Relaxed structures: SrSi2

One point defect at a time was put into SrSi2: Si vacancy; Sr vacancy; O interstitial. The perfect cell has 30 atoms. Its lattice was held, and the atoms relaxed.

A neutral Si vacancy in SrSi2 (I41/amd), 30-atom cell, relaxed in PBE (VASP):
29
Lattice="2.2326 -6.6979 -6.9158 -2.2326 6.6979 -6.9158 6.6979 2.2326 6.9158" pbc="T T T"
Si 0 0 -12.666
Sr 2.225 -0.057 -10.386
Si 0.058 2.216 -9.197
Si 2.24 2.218 -8.103
Si 2.113 -2.23 -8.048
Sr 4.473 -0.094 -6.962
Sr 0 0 -6.895
Sr 0.01 4.486 -6.93
Si 2.214 2.312 -5.765
Si 2.198 -2.211 -5.725
Si 2.22 -4.447 -4.625
Si 2.242 0.049 -4.634
Si 6.711 -0.018 -4.625
Si 2.233 4.465 -4.579
Sr 4.465 -2.233 -3.473
Sr 4.473 2.29 -3.47
Sr -0.012 2.263 -3.425
Si 6.686 -4.533 -2.302
Si 6.64 0.016 -2.281
Si 2.245 0.067 -2.302
Si 0 0 -1.163
Si 4.458 0.014 -1.188
Si 4.585 4.463 -1.132
Sr 6.688 -2.253 -0.015
Sr 2.224 2.326 -0.046
Si 4.484 -0.079 1.151
Si 4.5 4.443 1.191
Si 4.456 2.184 2.282
Sr 6.71 -0.03 3.491

A neutral Sr vacancy in SrSi2 (I41/amd), 30-atom cell, relaxed in PBE (VASP):
{"group": "I-4", "cell": {"a": 9.985, "c": 13.832}, "sites": [["Si", "4e", 0, 0, 0.4149], ["Si", "4f", 0, 0.5, 0.165], ["Si", "8g", 0.0962, 0.6916, 0.9132], ["Si", "8g", 0.0962, 0.2016, 0.8341], ["Si", "8g", 0.1011, 0.7032, 0.0832], ["Si", "8g", 0.1014, 0.2009, 0.6655], ["Sr", "2a", 0, 0, 0], ["Sr", "8g", 0.0996, 0.6993, 0.5008], ["Sr", "8g", 0.1013, 0.2009, 0.2497]]}

A neutral O interstitial in SrSi2 (I41/amd), 30-atom cell, relaxed in PBE (VASP):
31
Lattice="2.2326 -6.6979 -6.9158 -2.2326 6.6979 -6.9158 6.6979 2.2326 6.9158" pbc="T T T"
Si -0.003 0.016 -12.664
Sr 2.264 -0.003 -10.334
Si -0.066 2.247 -9.209
Si 2.254 -2.271 -8.09
Si 2.109 2.332 -8.068
Sr 0.009 -0.014 -6.955
Sr 4.439 -0.019 -6.979
Sr -0.007 4.49 -6.923
Si 2.217 -2.255 -5.753
Si 2.214 2.263 -5.749
Si 2.212 0.004 -4.653
Si 2.22 -4.477 -4.624
Si 6.694 0.015 -4.641
Si 2.211 4.451 -4.63
Sr 4.438 -2.232 -3.485
Sr -0.007 2.202 -3.477
Sr 4.474 2.187 -3.486
Si 6.678 -4.404 -2.372
O 2.211 7.318 -2.42
Si 6.705 -0.069 -2.309
Si 2.265 -0.004 -2.309
Si 2.229 4.218 -2.303
Si 4.466 -0.01 -1.184
Si 0.092 0.066 -1.15
Si 4.43 4.431 -1.219
Sr 6.684 -2.254 0.005
Sr 2.222 2.2 0.013
Si 4.454 0.033 1.147
Si 4.465 4.528 1.112
Si 4.472 2.401 2.165
Sr 6.635 0.015 3.47
